Computed properties of AlSc6InN8 (C2/m)

AlSc6InN8 was derived from YSc6InN8 (C2/m; itself made from YSc3N4 by substitution) by replacing Y by Al.

PBEsol: plane-wave DFT (VASP), gave the structure
SevenNet-0: machine-learned potential, relaxed for itself

Computing times, on virtual CPUs of a shared server
Method | k-points | One run
PBEsol (VASP) | 8×8×4 | 3.2 min on 12 CPUs
SevenNet-0 | n/a | under 1 s on 1 CPU
One run is the wall time to compute the 16-atom cell from scratch, at fixed geometry with those k-points, plus any analysis of its bands, orbitals and charges, which differs between methods.

Property | PBEsol | SevenNet-0
Band gap (eV) | 0.49 | n/a
Formation energy (eV/atom) | −1.655 | −1.570
Volume per atom (Å³) | 11.06 | 11.31
Bulk modulus (GPa) | n/a | 205
Harmonic-mean electron mass (m_e) | 0.272 | n/a
Harmonic-mean hole mass (m_e) | 0.35 | n/a

In PBEsol the gap is direct; the valence edge is mainly N p; the conduction edge is mainly Sc d.

At 0 K, SevenNet-0 finds it unstable, with imaginary vibration at the zone centre (down to 137i cm⁻¹).

data_AlSc6InN8
_symmetry_space_group_name_H-M 'C2/m'
_symmetry_Int_Tables_number 12
_cell_length_a 9.951
_cell_length_b 4.464
_cell_length_c 8.905
_cell_angle_alpha 90
_cell_angle_beta 116.56
_cell_angle_gamma 90
loop_
_atom_site_label
_atom_site_fract_x
_atom_site_fract_y
_atom_site_fract_z
N1 0 0.5 0
N2 0.2455 0 0.1233
N3 0.0019 0 0.7702
N4 0.2576 0 0.6283
N5 0 0.5 0.5
Sc1 0.7481 0 0.1221
Sc2 0.4979 0 0.2439
Sc3 0.2475 0 0.3715
Al1 0 0 0
In1 0 0 0.5

Sc has 6 N at 2.18 to 2.27 Å; Al has 6 N at 2.05 to 2.23 Å; In has 6 N at 2.23 to 2.40 Å.